Relaxed structures: Ge5SiN8

In Ge5SiN8, every Ge atom was replaced by Zr or Hf. Each began in the structure of Ge5SiN8, and the atoms and the lattice relaxed within its symmetry.

Zr5SiN8 (I-4), unstable to distortion according to a learned potential, relaxed in PBE (VASP):
{"group": "I-4", "cell": {"a": 7.505, "c": 6.76}, "sites": [["N", "8g", 0.0262, 0.7394, 0.8887], ["N", "8g", 0.0371, 0.7878, 0.3862], ["Si", "2b", 0, 0, 0.5], ["Zr", "2d", 0, 0.5, 0.75], ["Zr", "8g", 0.1912, 0.7463, 0.1243]]}

Hf5SiN8 (I-4), unstable to distortion according to a learned potential, relaxed in PBE (VASP):
{"group": "I-4", "cell": {"a": 7.435, "c": 6.653}, "sites": [["Hf", "2d", 0, 0.5, 0.75], ["Hf", "8g", 0.1954, 0.7463, 0.1232], ["N", "8g", 0.0279, 0.7407, 0.8868], ["N", "8g", 0.0395, 0.7847, 0.3876], ["Si", "2b", 0, 0, 0.5]]}
